In3Te4 (C2/m)

This crystal was built from Sc3Te4 (C2/m) by replacing Sc by Ga, then replacing Ga by In.

Method
The geometry is from PBEsol (VASP, 500 eV cutoff) under symmetry constraints. Single-point runs followed with the hybrid HSE06 (VASP). Values from the machine-learned potential PET-OMat-S follow a separate relaxation.

Computing times, on virtual CPUs of a shared Intel Xeon server
Method | k-points | One run
PBEsol (VASP) | 9×6×9 | 2.3 min on 4 CPUs
r2SCAN (VASP) | 9×6×9 | 4.6 min on 4 CPUs
HSE06 (VASP) | 8×6×8 | 45 min on 16 CPUs
PET-OMat-S | n/a | under 1 s on 1 CPU
One run is the wall time to compute the 7-atom cell from scratch, at fixed geometry with those k-points, plus any analysis of its bands, orbitals and charges, which differs between methods. HSE06 (VASP) takes its exact exchange from every second k-point along each axis.

HSE06 tends to make a metal's bands too wide and its moments too large, so a GGA is often nearer to measurement. The density of states is a broadened average over interpolated bands, and can be 20% or more from the value at the Fermi level itself.

Structure
The crystal is monoclinic (C2/m). Its primitive cell in fractional coordinates:
a, b, c = 4.254, 7.336, 7.822 Å; α, β, γ = 111.5°, 105.78°, 90°
In 0 0 0
In 0.2694 0.298 0.5389
In 0.7306 0.702 0.4611
Te 0.1139 0.4518 0.2278
Te 0.8861 0.5482 0.7722
Te 0.3614 0.0079 0.7228
Te 0.6386 0.9921 0.2772

Properties
Formation energy (eV/atom): PBEsol gives −0.236, PET-OMat-S gives −0.263
Volume per atom (Å³): PBEsol gives 31.03, PET-OMat-S gives 33.43
Bulk modulus (GPa): PET-OMat-S gives 23
Density of states at E_F (states/eV per atom): PBEsol gives 0.29, HSE06 gives 0.22

It has no band gap in PBEsol, and the states at the Fermi level are mainly Te p and In s. It has none in HSE06 either.

Stability
At 0 K, PET-OMat-S finds no imaginary vibration in a supercell of 14 atoms.